Cubic HfIrAuIn from first principles

HfIrAuIn was modelled from HfIrCuIn (F-43m) by replacing Cu by Au.

Method
Structure relaxed by r2SCAN in our DFT code. Relaxed separately: the hybrid HSE06 (our DFT code).

Computing times, on virtual CPUs of a shared AMD EPYC server
Method | k-points | One run
r2SCAN (our DFT code) | 10×10×10 | 41 s on 1 CPU
r2SCAN (VASP) | 10×10×10 | not given
rMS-RPBEl (VASP) | 10×10×10 | not given
rSCAN (GPAW) | 10×10×10 | not given
HSE06 (our DFT code) | 8×8×8 | 42 s on 4 CPUs
HSE12s+SOC (our DFT code) | 8×8×8 | 1.9 min on 16 CPUs
One run is the wall time to compute the 4-atom cell from scratch, at fixed geometry with those k-points, plus any analysis of its bands, orbitals and charges, which differs between methods.

A machine-learned potential finds that this structure, once disturbed, distorts and gains at least 23 meV per atom. The plasma energy is the unscreened one, from the bands' slopes on the Fermi surface, which was sampled on a fine grid of its own, and not on the k-mesh. It is not the plasmon's energy, which is shifted by transitions between bands. Among metals that have been measured, Drude fits to optical data mostly come within 10% of such values for simple and noble metals. They are up to about 40% lower for transition metals and their compounds, and lower still for strongly correlated ones. Spin-orbit coupling can matter with Au, Hf and Ir: in tests on metals with 5d elements, it lowered the plasma energy by 5% typically and 17% at most. The product ρλ of resistivity and mean free path follows from the Fermi surface alone, which was sampled on a fine grid of its own, and not on the k-mesh. It assumes one mean free path λ for all electrons, and gives neither ρ nor λ by itself. The smaller it is, the less resistivity a thin film's or wire's surfaces add. As a guide to real films it is rough: among metals that have been measured, fits to resistivity against thickness match it for some, and are larger for most, at times tenfold. Spin-orbit coupling can matter with Au, Hf and Ir: in tests on W and Pt, it raised ρλ by 10 to 25%. HSE06 tends to make a metal's bands too wide and its moments too large, so a GGA is often nearer to measurement.

Structure
The crystal is cubic (F-43m). Its primitive cell in POSCAR format:
HfIrAuIn
1.0
0 3.3061 3.3061
3.3061 0 3.3061
3.3061 3.3061 0
Au In Hf Ir
1 1 1 1
Direct
0.25 0.25 0.25
0.5 0.5 0.5
0 0 0
0.75 0.75 0.75

Stability
At 0 K, PBEsol in our DFT code finds almost no stiffness against one strain.

Properties
Method | Formation energy (eV/atom) | Volume per atom (Å³) | Drude plasma energy (mean over directions), in eV | Resistivity times mean free path, ρλ (mean over directions), in 10⁻¹⁶ Ω m²
r2SCAN | −0.492 | 18.07 | 5.12 | 11.9
HSE06 | −0.511 | 18.06 | n/a | n/a

It has no band gap in r2SCAN, and the states at the Fermi level are mainly Hf d and Ir d. It has none in HSE06 or HSE12s+SOC either.